Relaxed structures: V3Co

In V3Co, every V atom was replaced by Nb or W. Each began in the structure of V3Co, and the atoms and the lattice relaxed within its symmetry.

W3Co (Pm-3n), spin-polarized, relaxed in r2SCAN:
{"group": "Pm-3n", "cell": {"a": 4.902}, "sites": [["Co", "2a", 0, 0, 0], ["W", "6c", 0, 0.5, 0.25]]}

W3Co (Pm-3n), spin-polarized, relaxed in PBEsol:
{"group": "Pm-3n", "cell": {"a": 4.868}, "sites": [["Co", "2a", 0, 0, 0], ["W", "6c", 0, 0.5, 0.25]]}

W3Co (Pm-3n), held on the lattice of V3Co, spin-polarized, relaxed in r2SCAN:
{"group": "Pm-3n", "cell": {"a": 4.615}, "sites": [["Co", "2a", 0, 0, 0], ["W", "6c", 0, 0.5, 0.25]]}

W3Co (Pm-3n), held on the lattice of V3Co, spin-polarized, relaxed in PBEsol:
{"group": "Pm-3n", "cell": {"a": 4.59}, "sites": [["Co", "2a", 0, 0, 0], ["W", "6c", 0, 0.5, 0.25]]}
